Orthorhombic EuRh3Ge2 from first principles

The starting structure is that of YRh3Si2 (Imma), with Y replaced by Eu, and Si replaced by Ge.

VASP relaxed the atoms and the lattice in PBE+U, with PBE PAW potentials (Ge_d, Rh_pv, Eu), a 520 eV cutoff, Gaussian smearing of 0.1 eV, U = 6 eV on Eu f and 6×6×6 k-points along the computed cell's own vectors. The spins are collinear and spin–orbit coupling is left out, so no moment has an orbital part. An atom's moment is the part within a sphere round it, so the atoms' moments needn't add up to the cell's. In a test, a search of spin orders like the one below ended with antiparallel spins for three in four known antiferromagnets, and with parallel ones for seven in eight ferromagnets.

Computing times, on virtual CPUs of a shared server
Method | k-points | Work | Runs | Total CPU time
PBE+U (VASP) | 6×6×6 | 1 cell of 12 atoms, relaxed | 5 | 49 h
A total includes any relaxation, mostly from another method's geometry, and further runs for band edges, spin states, other properties or references, whose cells and meshes can differ.

The PBE+U formation energy is against the pure elements, each relaxed by the same method, and has no fitted corrections. In a test on known compounds, such values lay typically 0.05 eV per atom from measured enthalpies, and over 0.18 in one case of ten. It doesn't show whether the crystal is stable against other compounds.

The crystal is orthorhombic (Imma). Its 12-atom cell in JSON:
{"lattice_angstrom": [[-3.7194, 4.9902, 2.88], [3.7194, -4.9902, 2.88], [3.7194, 4.9902, -2.88]], "species": ["Ge", "Ge", "Ge", "Ge", "Rh", "Rh", "Rh", "Rh", "Rh", "Rh", "Eu", "Eu"], "fractional": [[0.3656, 0.7839, 0.5816], [0.6344, 0.2161, 0.4184], [0.2977, 0.2161, 0.0816], [0.7023, 0.7839, 0.9184], [0.5, 0.727, 0.227], [0.0, 0.727, 0.727], [0.5, 0.273, 0.773], [0.0, 0.273, 0.273], [0.5, 0.5, 0.5], [0.5, 0.0, 0.0], [0.0214, 0.2714, 0.75], [0.9786, 0.7286, 0.25]]}

Spin moments in μB, in the same order of atoms:
PBE+U: −0.01 −0.01 −0.01 −0.01 −0.04 −0.04 −0.04 −0.04 −0.04 −0.04 6.71 6.71

Net spin moment of the 12-atom cell: PBE+U gives 13.90 μB
Formation energy: PBE+U gives −0.710 eV/atom
Volume: PBE+U gives 17.82 Å³ per atom

In PBE+U the state given has parallel spins, and no gap or one of under 0.1 eV. Its spins started with sizes of 7 μB on Eu. The crystal was first relaxed from a start with parallel spins, and two other patterns of signs were then tried at that geometry. The first state is the one given. The nearest other had antiparallel spins that cancel, and lay 3 meV per atom of Eu above it. So small a difference leaves the true order open. The relaxation kept the symmetry of the atoms and their starting spins. Any distortions of under 0.02 Å were then averaged out.